Relaxed structures: In3AlGaN2As3

In In3AlGaN2As3, every As atom was replaced by P or Sb. Each began in the structure of In3AlGaN2As3, and the atoms and the lattice relaxed within its symmetry.

In3AlGaN2P3 (Cm), held on the lattice of In3AlGaN2As3, relaxed in PBE:
{"group": "Cm", "cell": {"a": 20.288, "b": 3.883, "c": 5.469, "beta": 105.3}, "sites": [["Al", "2a", 0.3023, 0, 0.4946], ["Ga", "2a", 0.393, 0.5, 0.1747], ["In", "2a", 0.1183, 0, 0.3499], ["In", "2a", 0.2089, 0.5, 0.0001], ["In", "2a", 0.4765, 0, 0.7045], ["N", "2a", 0.2166, 0, 0.2345], ["N", "2a", 0.384, 0, 0.3702], ["P", "2a", 0.0999, 0.5, 0.6267], ["P", "2a", 0.3059, 0.5, 0.7716], ["P", "2a", 0.4946, 0.5, 0.0232]]}
